Relaxed structures: SrAuCuGe2

In SrAuCuGe2, every Au atom was replaced by Zn, Pd or Ag. Each began in the structure of SrAuCuGe2, and the atoms and the lattice relaxed within its symmetry.

SrAuCuGe2 (I-4m2), relaxed in optB88-vdW (VASP):
{"group": "I-4m2", "cell": {"a": 4.422, "c": 10.479}, "sites": [["Au", "2d", 0, 0.5, 0.75], ["Cu", "2c", 0, 0.5, 0.25], ["Ge", "4e", 0, 0, 0.3782], ["Sr", "2a", 0, 0, 0]]}

SrAuCuGe2 (I-4m2), relaxed in revTPSS (VASP):
{"group": "I-4m2", "cell": {"a": 4.305, "c": 10.349}, "sites": [["Au", "2d", 0, 0.5, 0.75], ["Cu", "2c", 0, 0.5, 0.25], ["Ge", "4e", 0, 0, 0.3791], ["Sr", "2a", 0, 0, 0]]}

SrAuCuGe2 (I-4m2), relaxed in rMS-RPBEl (VASP):
{"group": "I-4m2", "cell": {"a": 4.398, "c": 10.427}, "sites": [["Au", "2d", 0, 0.5, 0.75], ["Cu", "2c", 0, 0.5, 0.25], ["Ge", "4e", 0, 0, 0.3761], ["Sr", "2a", 0, 0, 0]]}

SrZnCuGe2 (I-4m2), relaxed in revTPSS (VASP):
{"group": "I-4m2", "cell": {"a": 4.188, "c": 10.422}, "sites": [["Cu", "2c", 0, 0.5, 0.25], ["Ge", "4e", 0, 0, 0.3796], ["Sr", "2a", 0, 0, 0], ["Zn", "2d", 0, 0.5, 0.75]]}

SrPdCuGe2 (I-4m2), relaxed in optB88-vdW (VASP):
{"group": "I-4m2", "cell": {"a": 4.386, "c": 10.205}, "sites": [["Cu", "2c", 0, 0.5, 0.25], ["Ge", "4e", 0, 0, 0.3723], ["Pd", "2d", 0, 0.5, 0.75], ["Sr", "2a", 0, 0, 0]]}

SrPdCuGe2 (I-4m2), relaxed in revTPSS (VASP):
{"group": "I-4m2", "cell": {"a": 4.283, "c": 10.078}, "sites": [["Cu", "2c", 0, 0.5, 0.25], ["Ge", "4e", 0, 0, 0.3736], ["Pd", "2d", 0, 0.5, 0.75], ["Sr", "2a", 0, 0, 0]]}

SrPdCuGe2 (I-4m2), relaxed in HSE06 (our DFT code):
{"group": "I-4m2", "cell": {"a": 4.38, "c": 10.091}, "sites": [["Cu", "2c", 0, 0.5, 0.25], ["Ge", "4e", 0, 0, 0.372], ["Pd", "2d", 0, 0.5, 0.75], ["Sr", "2a", 0, 0, 0]]}

SrAgCuGe2 (I-4m2), relaxed in optB88-vdW (VASP):
{"group": "I-4m2", "cell": {"a": 4.402, "c": 10.549}, "sites": [["Ag", "2d", 0, 0.5, 0.75], ["Cu", "2c", 0, 0.5, 0.25], ["Ge", "4e", 0, 0, 0.38], ["Sr", "2a", 0, 0, 0]]}

SrAgCuGe2 (I-4m2), relaxed in revTPSS (VASP):
{"group": "I-4m2", "cell": {"a": 4.298, "c": 10.38}, "sites": [["Ag", "2d", 0, 0.5, 0.75], ["Cu", "2c", 0, 0.5, 0.25], ["Ge", "4e", 0, 0, 0.3802], ["Sr", "2a", 0, 0, 0]]}

SrAgCuGe2 (I-4m2), relaxed in rMS-RPBEl (VASP):
{"group": "I-4m2", "cell": {"a": 4.401, "c": 10.464}, "sites": [["Ag", "2d", 0, 0.5, 0.75], ["Cu", "2c", 0, 0.5, 0.25], ["Ge", "4e", 0, 0, 0.3773], ["Sr", "2a", 0, 0, 0]]}
